Relaxed structures: Ba2BiTaO6

In Ba2BiTaO6, every Ba atom was replaced by Ca, Sr or Sn. Each began in the structure of Ba2BiTaO6, and the atoms and the lattice relaxed within its symmetry.

Ba2BiTaO6 (Pmm2), relaxed in PBEsol (SIESTA):
{"group": "Pmm2", "cell": {"a": 4.07, "b": 7.987, "c": 5.383}, "sites": [["Ba", "2g", 0, 0.2526, 0.8686], ["Bi", "1d", 0.5, 0.5, 0.4051], ["O", "1a", 0, 0, 0.4057], ["O", "1b", 0, 0.5, 0.5711], ["O", "1c", 0.5, 0, 0.0368], ["O", "1d", 0.5, 0.5, 0.9903], ["O", "2h", 0.5, 0.2106, 0.5453], ["Ta", "1c", 0.5, 0, 0.3828]]}

Ca2BiTaO6 (Pmm2), unstable to distortion according to a learned potential, relaxed in PBEsol (SIESTA):
{"group": "Pmm2", "cell": {"a": 3.89, "b": 7.784, "c": 5.426}, "sites": [["Bi", "1d", 0.5, 0.5, 0.357], ["Ca", "2g", 0, 0.2766, 0.7951], ["O", "1a", 0, 0, 0.5215], ["O", "1b", 0, 0.5, 0.5493], ["O", "1c", 0.5, 0, 0.0923], ["O", "1d", 0.5, 0.5, 0.9472], ["O", "2h", 0.5, 0.227, 0.5671], ["Ta", "1c", 0.5, 0, 0.4278]]}

Sr2BiTaO6 (Pmm2), unstable to distortion according to a learned potential, relaxed in PBE (VASP):
{"group": "Pmm2", "cell": {"a": 4.008, "b": 7.913, "c": 5.507}, "sites": [["Bi", "1d", 0.5, 0.5, 0.386], ["O", "1a", 0, 0, 0.4495], ["O", "1b", 0, 0.5, 0.5614], ["O", "1c", 0.5, 0, 0.06], ["O", "1d", 0.5, 0.5, 0.9838], ["O", "2h", 0.5, 0.2167, 0.5573], ["Sr", "2g", 0, 0.2633, 0.8327], ["Ta", "1c", 0.5, 0, 0.399]]}

Sr2BiTaO6 (Pmm2), unstable to distortion according to a learned potential, relaxed in PBEsol (SIESTA):
{"group": "Pmm2", "cell": {"a": 3.981, "b": 7.79, "c": 5.39}, "sites": [["Bi", "1d", 0.5, 0.5, 0.3899], ["O", "1a", 0, 0, 0.4363], ["O", "1b", 0, 0.5, 0.5695], ["O", "1c", 0.5, 0, 0.0496], ["O", "1d", 0.5, 0.5, 0.9741], ["O", "2h", 0.5, 0.2151, 0.5618], ["Sr", "2g", 0, 0.2607, 0.841], ["Ta", "1c", 0.5, 0, 0.3947]]}

Sn2BiTaO6 (Pmm2), unstable to distortion according to a learned potential, relaxed in PBE (VASP):
{"group": "Pmm2", "cell": {"a": 3.897, "b": 8.044, "c": 5.506}, "sites": [["Bi", "1d", 0.5, 0.5, 0.3519], ["O", "1a", 0, 0, 0.5181], ["O", "1b", 0, 0.5, 0.5629], ["O", "1c", 0.5, 0, 0.1013], ["O", "1d", 0.5, 0.5, 0.9445], ["O", "2h", 0.5, 0.2346, 0.5456], ["Sn", "2g", 0, 0.2822, 0.8121], ["Ta", "1c", 0.5, 0, 0.4255]]}

Sn2BiTaO6 (Pmm2), unstable to distortion according to a learned potential, relaxed in PBEsol (SIESTA):
{"group": "Pmm2", "cell": {"a": 3.869, "b": 7.941, "c": 5.333}, "sites": [["Bi", "1d", 0.5, 0.5, 0.3536], ["O", "1a", 0, 0, 0.5143], ["O", "1b", 0, 0.5, 0.5667], ["O", "1c", 0.5, 0, 0.0861], ["O", "1d", 0.5, 0.5, 0.9287], ["O", "2h", 0.5, 0.2324, 0.551], ["Sn", "2g", 0, 0.2792, 0.824], ["Ta", "1c", 0.5, 0, 0.4203]]}

Sr2BiTaO6 (Pmm2), held on the lattice of Ba2BiTaO6, relaxed in PBE (VASP):
{"group": "Pmm2", "cell": {"a": 4.079, "b": 8.041, "c": 5.573}, "sites": [["Bi", "1d", 0.5, 0.5, 0.3792], ["O", "1a", 0, 0, 0.471], ["O", "1b", 0, 0.5, 0.549], ["O", "1c", 0.5, 0, 0.0777], ["O", "1d", 0.5, 0.5, 0.985], ["O", "2h", 0.5, 0.2174, 0.557], ["Sr", "2g", 0, 0.2655, 0.817], ["Ta", "1c", 0.5, 0, 0.4097]]}

Sr2BiTaO6 (Pmm2), held on the lattice of Ba2BiTaO6, relaxed in PBEsol (SIESTA):
{"group": "Pmm2", "cell": {"a": 4.07, "b": 7.989, "c": 5.381}, "sites": [["Bi", "1d", 0.5, 0.5, 0.3842], ["O", "1a", 0, 0, 0.4666], ["O", "1b", 0, 0.5, 0.5548], ["O", "1c", 0.5, 0, 0.0664], ["O", "1d", 0.5, 0.5, 0.9716], ["O", "2h", 0.5, 0.2165, 0.5596], ["Sr", "2g", 0, 0.2634, 0.8243], ["Ta", "1c", 0.5, 0, 0.4082]]}
